Relaxed structures: CoFe

In CoFe, every Co atom was replaced by V or Rh. Each began in the structure of CoFe, and the atoms and the lattice relaxed within its symmetry.

CoFe (Pm-3m), spin-polarized, relaxed in SCAN (GPAW):
{"group": "Pm-3m", "cell": {"a": 2.837}, "sites": [["Co", "1b", 0.5, 0.5, 0.5], ["Fe", "1a", 0, 0, 0]]}

VFe (Pm-3m), spin-polarized, relaxed in AM05 (Quantum ESPRESSO):
{"group": "Pm-3m", "cell": {"a": 2.833}, "sites": [["Fe", "1a", 0, 0, 0], ["V", "1b", 0.5, 0.5, 0.5]]}

VFe (Pm-3m), spin-polarized, relaxed in SCAN (GPAW) (doubtful):
{"group": "Pm-3m", "cell": {"a": 2.935}, "sites": [["Fe", "1a", 0, 0, 0], ["V", "1b", 0.5, 0.5, 0.5]]}

RhFe (Pm-3m), spin-polarized, relaxed in AM05 (Quantum ESPRESSO):
{"group": "Pm-3m", "cell": {"a": 2.962}, "sites": [["Fe", "1a", 0, 0, 0], ["Rh", "1b", 0.5, 0.5, 0.5]]}

RhFe (Pm-3m), spin-polarized, relaxed in SCAN (GPAW):
{"group": "Pm-3m", "cell": {"a": 2.99}, "sites": [["Fe", "1a", 0, 0, 0], ["Rh", "1b", 0.5, 0.5, 0.5]]}

RhFe (Pm-3m), held on the lattice of CoFe, spin-polarized, relaxed in PBEsol (VASP):
{"group": "Pm-3m", "cell": {"a": 2.798}, "sites": [["Fe", "1a", 0, 0, 0], ["Rh", "1b", 0.5, 0.5, 0.5]]}

RhFe (Pm-3m), held on the lattice of CoFe, spin-polarized, relaxed in AM05 (Quantum ESPRESSO):
{"group": "Pm-3m", "cell": {"a": 2.792}, "sites": [["Fe", "1a", 0, 0, 0], ["Rh", "1b", 0.5, 0.5, 0.5]]}

RhFe (Pm-3m), held on the lattice of CoFe, spin-polarized, relaxed in SCAN (GPAW) (doubtful):
{"group": "Pm-3m", "cell": {"a": 2.837}, "sites": [["Fe", "1a", 0, 0, 0], ["Rh", "1b", 0.5, 0.5, 0.5]]}
